Relaxed structures: TiMoPt2Al4

In TiMoPt2Al4, a fraction x of the Mo atoms was replaced by Ta. Every composition used one cell of 16 atoms with 2 of these sites, and the atoms and the lattice relaxed.

TiMoPt2Al4 (Pmm2), relaxed in r2SCAN:
{"group": "Pmm2", "cell": {"a": 3.885, "b": 3.986, "c": 7.919}, "sites": [["Al", "1a", 0, 0, 0.5083], ["Al", "1b", 0, 0.5, 0.2371], ["Al", "1c", 0.5, 0, 0.2312], ["Al", "1c", 0.5, 0, 0.7636], ["Mo", "1a", 0, 0, 0.9875], ["Pt", "1b", 0, 0.5, 0.7467], ["Pt", "1d", 0.5, 0.5, 0.0169], ["Ti", "1d", 0.5, 0.5, 0.5087]]}

TiMoPt2Al4 (Pmm2), relaxed in PBEsol:
{"group": "Pmm2", "cell": {"a": 3.888, "b": 3.962, "c": 7.892}, "sites": [["Al", "1a", 0, 0, 0.5095], ["Al", "1b", 0, 0.5, 0.2358], ["Al", "1c", 0.5, 0, 0.231], ["Al", "1c", 0.5, 0, 0.764], ["Mo", "1a", 0, 0, 0.9869], ["Pt", "1b", 0, 0.5, 0.7481], ["Pt", "1d", 0.5, 0.5, 0.0148], ["Ti", "1d", 0.5, 0.5, 0.51]]}

Ti2TaMoPt4Al8 (Fmm2), relaxed in PBEsol:
{"group": "Fmm2", "cell": {"a": 7.809, "b": 7.82, "c": 16.124}, "sites": [["Al", "4a", 0, 0, 0.2388], ["Al", "4a", 0, 0, 0.7513], ["Al", "8c", 0, 0.2499, 0.8805], ["Al", "8d", 0.2317, 0, 0.62], ["Al", "8d", 0.2459, 0, 0.3812], ["Mo", "4a", 0, 0, 0.5003], ["Pt", "8b", 0.25, 0.25, 0.4971], ["Pt", "8c", 0, 0.2494, 0.1271], ["Ta", "4a", 0, 0, 0.0093], ["Ti", "8b", 0.25, 0.25, 0.2444]]}

TiTaPt2Al4 (Pmm2), relaxed in r2SCAN:
{"group": "Pmm2", "cell": {"a": 3.858, "b": 3.917, "c": 8.29}, "sites": [["Al", "1a", 0, 0, 0.2482], ["Al", "1a", 0, 0, 0.755], ["Al", "1b", 0, 0.5, 0.489], ["Al", "1d", 0.5, 0.5, 0.754], ["Pt", "1c", 0.5, 0, 0], ["Pt", "1d", 0.5, 0.5, 0.2548], ["Ta", "1b", 0, 0.5, 0.0083], ["Ti", "1c", 0.5, 0, 0.4907]]}

TiTaPt2Al4 (Pmm2), relaxed in PBEsol:
{"group": "Pmm2", "cell": {"a": 3.85, "b": 3.912, "c": 8.246}, "sites": [["Al", "1a", 0, 0, 0.248], ["Al", "1a", 0, 0, 0.756], ["Al", "1b", 0, 0.5, 0.4884], ["Al", "1d", 0.5, 0.5, 0.7547], ["Pt", "1c", 0.5, 0, 0.0001], ["Pt", "1d", 0.5, 0.5, 0.2535], ["Ta", "1b", 0, 0.5, 0.0091], ["Ti", "1c", 0.5, 0, 0.4902]]}
